Relaxed structures: Bi2Ir2O7

A uniaxial stress strained Bi2Ir2O7 along [111]. Positive strain is tensile. The atoms and the rest of the lattice relaxed, so that the only stress is the imposed one.

Bi2Ir2O7 (Fd-3m), -1.6% uniaxial strain along [111], relaxed in r2SCAN (VASP):
{"group": "R-3m", "cell": {"a": 7.363, "c": 17.659}, "sites": [["Bi", "3b", 0, 0, 0.5], ["Bi", "9e", 0, 0.5, 0], ["Ir", "3a", 0, 0, 0], ["Ir", "9d", 0, 0.5, 0.5], ["O", "6c", 0, 0, 0.3732], ["O", "18h", 0.0571, 0.5285, 0.6114], ["O", "18h", 0.0578, 0.5289, 0.8599]]}

Bi2Ir2O7 (Fd-3m), -1.6% uniaxial strain along [111], relaxed in PBEsol (VASP):
{"group": "R-3m", "cell": {"a": 7.333, "c": 17.588}, "sites": [["Bi", "3b", 0, 0, 0.5], ["Bi", "9e", 0, 0.5, 0], ["Ir", "3a", 0, 0, 0], ["Ir", "9d", 0, 0.5, 0.5], ["O", "6c", 0, 0, 0.3732], ["O", "18h", 0.0578, 0.5289, 0.6112], ["O", "18h", 0.0585, 0.5293, 0.8597]]}

Bi2Ir2O7 (Fd-3m), -0.8% uniaxial strain along [111], relaxed in r2SCAN (VASP):
{"group": "R-3m", "cell": {"a": 7.345, "c": 17.803}, "sites": [["Bi", "3b", 0, 0, 0.5], ["Bi", "9e", 0, 0.5, 0], ["Ir", "3a", 0, 0, 0], ["Ir", "9d", 0, 0.5, 0.5], ["O", "6c", 0, 0, 0.3741], ["O", "18h", 0.0574, 0.5287, 0.611], ["O", "18h", 0.0577, 0.5289, 0.8603]]}

Bi2Ir2O7 (Fd-3m), -0.8% uniaxial strain along [111], relaxed in PBEsol (VASP):
{"group": "R-3m", "cell": {"a": 7.315, "c": 17.731}, "sites": [["Bi", "3b", 0, 0, 0.5], ["Bi", "9e", 0, 0.5, 0], ["Ir", "3a", 0, 0, 0], ["Ir", "9d", 0, 0.5, 0.5], ["O", "6c", 0, 0, 0.3741], ["O", "18h", 0.0582, 0.5291, 0.6108], ["O", "18h", 0.0585, 0.5293, 0.86]]}

Bi2Ir2O7 (Fd-3m), +0.8% uniaxial strain along [111], relaxed in r2SCAN (VASP):
{"group": "R-3m", "cell": {"a": 7.308, "c": 18.09}, "sites": [["Bi", "3a", 0, 0, 0], ["Bi", "9d", 0, 0.5, 0.5], ["Ir", "3b", 0, 0, 0.5], ["Ir", "9e", 0, 0.5, 0], ["O", "6c", 0, 0, 0.1241], ["O", "18h", 0.0577, 0.5288, 0.3608], ["O", "18h", 0.058, 0.529, 0.1102]]}

Bi2Ir2O7 (Fd-3m), +0.8% uniaxial strain along [111], relaxed in PBEsol (VASP):
{"group": "R-3m", "cell": {"a": 7.279, "c": 18.017}, "sites": [["Bi", "3a", 0, 0, 0], ["Bi", "9d", 0, 0.5, 0.5], ["Ir", "3b", 0, 0, 0.5], ["Ir", "9e", 0, 0.5, 0], ["O", "6c", 0, 0, 0.1241], ["O", "18h", 0.0585, 0.5292, 0.3607], ["O", "18h", 0.0588, 0.5294, 0.11]]}

Bi2Ir2O7 (Fd-3m), +1.6% uniaxial strain along [111], relaxed in r2SCAN (VASP):
{"group": "R-3m", "cell": {"a": 7.291, "c": 18.233}, "sites": [["Bi", "3b", 0, 0, 0.5], ["Bi", "9e", 0, 0.5, 0], ["Ir", "3a", 0, 0, 0], ["Ir", "9d", 0, 0.5, 0.5], ["O", "6c", 0, 0, 0.3767], ["O", "18h", 0.0576, 0.5288, 0.861], ["O", "18h", 0.0582, 0.5291, 0.6098]]}

Bi2Ir2O7 (Fd-3m), +1.6% uniaxial strain along [111], relaxed in PBEsol (VASP):
{"group": "R-3m", "cell": {"a": 7.263, "c": 18.16}, "sites": [["Bi", "3a", 0, 0, 0], ["Bi", "9d", 0, 0.5, 0.5], ["Ir", "3b", 0, 0, 0.5], ["Ir", "9e", 0, 0.5, 0], ["O", "6c", 0, 0, 0.1233], ["O", "18h", 0.0584, 0.5292, 0.3609], ["O", "18h", 0.059, 0.5295, 0.1096]]}

Bi2Ir2O7 (Fd-3m), +1.6% uniaxial strain along [111], other dimensions held, relaxed in r2SCAN (VASP):
{"group": "R-3m", "cell": {"a": 7.327, "c": 18.233}, "sites": [["Bi", "3b", 0, 0, 0.5], ["Bi", "9e", 0, 0.5, 0], ["Ir", "3a", 0, 0, 0], ["Ir", "9d", 0, 0.5, 0.5], ["O", "6c", 0, 0, 0.3763], ["O", "18h", 0.0582, 0.5291, 0.8607], ["O", "18h", 0.0586, 0.5293, 0.6099]]}

Bi2Ir2O7 (Fd-3m), +1.6% uniaxial strain along [111], other dimensions held, relaxed in PBEsol (VASP):
{"group": "R-3m", "cell": {"a": 7.297, "c": 18.16}, "sites": [["Bi", "3b", 0, 0, 0.5], ["Bi", "9e", 0, 0.5, 0], ["Ir", "3a", 0, 0, 0], ["Ir", "9d", 0, 0.5, 0.5], ["O", "6c", 0, 0, 0.3763], ["O", "18h", 0.059, 0.5295, 0.8606], ["O", "18h", 0.0594, 0.5297, 0.6096]]}
